Relaxed structures: MoSi2

The outermost plane of Si on both faces of a (001) film of MoSi2 was replaced by Al, Ge or As. The film has 6 atoms in its cell. They relaxed, at the in-plane lattice that an earlier step gave it.

A (001) film of MoSi2, about 8 Å thick, relaxed in PBEsol (our DFT code):
6
Lattice="3.1901 0 0 0 3.1901 0 0 0 19.4909" pbc="T T F"
Si 0 0 6.612
Mo 1.595 1.595 7.819
Si 0 0 9.117
Si 1.595 1.595 10.374
Mo 0 0 11.672
Si 1.595 1.595 12.879

A (001) film of MoSi2, about 8 Å thick, relaxed in LDA (CP2K):
6
Lattice="3.1901 0 0 0 3.1901 0 0 0 19.4909" pbc="T T F"
Si 0 0 6.65
Mo 1.595 1.595 7.836
Si 0 0 9.131
Si 1.595 1.595 10.36
Mo 0 0 11.655
Si 1.595 1.595 12.841

A (001) film of MoSi2, about 8 Å thick, with Al for the outermost Si, relaxed in PBEsol (our DFT code):
6
Lattice="3.1901 0 0 0 3.1901 0 0 0 19.2676" pbc="T T F"
Al 0 0 6.355
Mo 1.595 1.595 7.723
Si 0 0 8.964
Si 1.595 1.595 10.304
Mo 0 0 11.545
Al 1.595 1.595 12.913

A (001) film of MoSi2, about 8 Å thick, with Al for the outermost Si, relaxed in LDA (CP2K):
6
Lattice="3.1901 0 0 0 3.1901 0 0 0 19.2676" pbc="T T F"
Al 0 0 6.404
Mo 1.595 1.595 7.739
Si 0 0 8.972
Si 1.595 1.595 10.296
Mo 0 0 11.528
Al 1.595 1.595 12.864

A (001) film of MoSi2, about 8 Å thick, with Ge for the outermost Si, relaxed in PBEsol (our DFT code):
6
Lattice="3.1901 0 0 0 3.1901 0 0 0 19.2676" pbc="T T F"
Ge 0 0 6.319
Mo 1.595 1.595 7.728
Si 0 0 8.972
Si 1.595 1.595 10.295
Mo 0 0 11.54
Ge 1.595 1.595 12.949

A (001) film of MoSi2, about 8 Å thick, with Ge for the outermost Si, relaxed in LDA (CP2K):
6
Lattice="3.1901 0 0 0 3.1901 0 0 0 19.2676" pbc="T T F"
Ge 0 0 6.371
Mo 1.595 1.595 7.744
Si 0 0 8.985
Si 1.595 1.595 10.283
Mo 0 0 11.524
Ge 1.595 1.595 12.897

A (001) film of MoSi2, about 8 Å thick, with As for the outermost Si, relaxed in PBEsol (our DFT code):
6
Lattice="3.1901 0 0 0 3.1901 0 0 0 19.2676" pbc="T T F"
As 0 0 6.282
Mo 1.595 1.595 7.705
Si 0 0 8.984
Si 1.595 1.595 10.283
Mo 0 0 11.563
As 1.595 1.595 12.985

A (001) film of MoSi2, about 8 Å thick, with As for the outermost Si, relaxed in LDA (CP2K):
6
Lattice="3.1901 0 0 0 3.1901 0 0 0 19.2676" pbc="T T F"
As 0 0 6.311
Mo 1.595 1.595 7.722
Si 0 0 8.993
Si 1.595 1.595 10.275
Mo 0 0 11.545
As 1.595 1.595 12.957
